Relaxed structures: Ge5S2Se3

Hydrostatic pressure was applied to Ge5S2Se3. The atoms and the lattice relaxed at each pressure.

Ge5S2Se3 (Immm), unstable to distortion according to a learned potential, relaxed in r2SCAN (GPAW):
{"group": "Immm", "cell": {"a": 3.903, "b": 5.526, "c": 19.511}, "sites": [["Ge", "2c", 0, 0, 0.5], ["Ge", "4i", 0, 0, 0.1011], ["Ge", "4i", 0, 0, 0.3057], ["S", "4j", 0, 0.5, 0.0985], ["Se", "2b", 0, 0.5, 0.5], ["Se", "4j", 0, 0.5, 0.2987]]}

Ge5S2Se3 (Immm), unstable to distortion according to a learned potential, relaxed in PBE (CP2K):
{"group": "Immm", "cell": {"a": 3.953, "b": 5.6, "c": 19.781}, "sites": [["Ge", "2c", 0, 0, 0.5], ["Ge", "4i", 0, 0, 0.101], ["Ge", "4i", 0, 0, 0.3057], ["S", "4j", 0, 0.5, 0.0985], ["Se", "2b", 0, 0.5, 0.5], ["Se", "4j", 0, 0.5, 0.2987]]}

Ge5S2Se3 (Immm), at 0.5 GPa, relaxed in PBEsol (GPAW):
{"group": "Immm", "cell": {"a": 3.855, "b": 5.461, "c": 19.285}, "sites": [["Ge", "2c", 0, 0, 0.5], ["Ge", "4i", 0, 0, 0.1011], ["Ge", "4i", 0, 0, 0.306], ["S", "4j", 0, 0.5, 0.0981], ["Se", "2b", 0, 0.5, 0.5], ["Se", "4j", 0, 0.5, 0.2981]]}

Ge5S2Se3 (Immm), at 0.5 GPa, relaxed in PBE (CP2K):
{"group": "Immm", "cell": {"a": 3.943, "b": 5.585, "c": 19.725}, "sites": [["Ge", "2c", 0, 0, 0.5], ["Ge", "4i", 0, 0, 0.101], ["Ge", "4i", 0, 0, 0.3056], ["S", "4j", 0, 0.5, 0.0984], ["Se", "2b", 0, 0.5, 0.5], ["Se", "4j", 0, 0.5, 0.2986]]}

Ge5S2Se3 (Immm), at 1 GPa, relaxed in PBEsol (GPAW):
{"group": "Immm", "cell": {"a": 3.846, "b": 5.448, "c": 19.243}, "sites": [["Ge", "2c", 0, 0, 0.5], ["Ge", "4i", 0, 0, 0.1011], ["Ge", "4i", 0, 0, 0.306], ["S", "4j", 0, 0.5, 0.0981], ["Se", "2b", 0, 0.5, 0.5], ["Se", "4j", 0, 0.5, 0.2981]]}

Ge5S2Se3 (Immm), at 1 GPa, relaxed in PBE (CP2K):
{"group": "Immm", "cell": {"a": 3.932, "b": 5.57, "c": 19.672}, "sites": [["Ge", "2c", 0, 0, 0.5], ["Ge", "4i", 0, 0, 0.101], ["Ge", "4i", 0, 0, 0.3056], ["S", "4j", 0, 0.5, 0.0984], ["Se", "2b", 0, 0.5, 0.5], ["Se", "4j", 0, 0.5, 0.2986]]}

Ge5S2Se3 (Immm), at 2 GPa, relaxed in PBEsol (GPAW):
{"group": "Immm", "cell": {"a": 3.829, "b": 5.424, "c": 19.151}, "sites": [["Ge", "2c", 0, 0, 0.5], ["Ge", "4i", 0, 0, 0.1011], ["Ge", "4i", 0, 0, 0.3061], ["S", "4j", 0, 0.5, 0.098], ["Se", "2b", 0, 0.5, 0.5], ["Se", "4j", 0, 0.5, 0.298]]}

Ge5S2Se3 (Immm), at 2 GPa, relaxed in r2SCAN (GPAW):
{"group": "Immm", "cell": {"a": 3.864, "b": 5.473, "c": 19.33}, "sites": [["Ge", "2c", 0, 0, 0.5], ["Ge", "4i", 0, 0, 0.101], ["Ge", "4i", 0, 0, 0.3056], ["S", "4j", 0, 0.5, 0.0984], ["Se", "2b", 0, 0.5, 0.5], ["Se", "4j", 0, 0.5, 0.2985]]}

Ge5S2Se3 (Immm), at 2 GPa, relaxed in PBE (CP2K):
{"group": "Immm", "cell": {"a": 3.912, "b": 5.542, "c": 19.572}, "sites": [["Ge", "2c", 0, 0, 0.5], ["Ge", "4i", 0, 0, 0.101], ["Ge", "4i", 0, 0, 0.3056], ["S", "4j", 0, 0.5, 0.0983], ["Se", "2b", 0, 0.5, 0.5], ["Se", "4j", 0, 0.5, 0.2985]]}
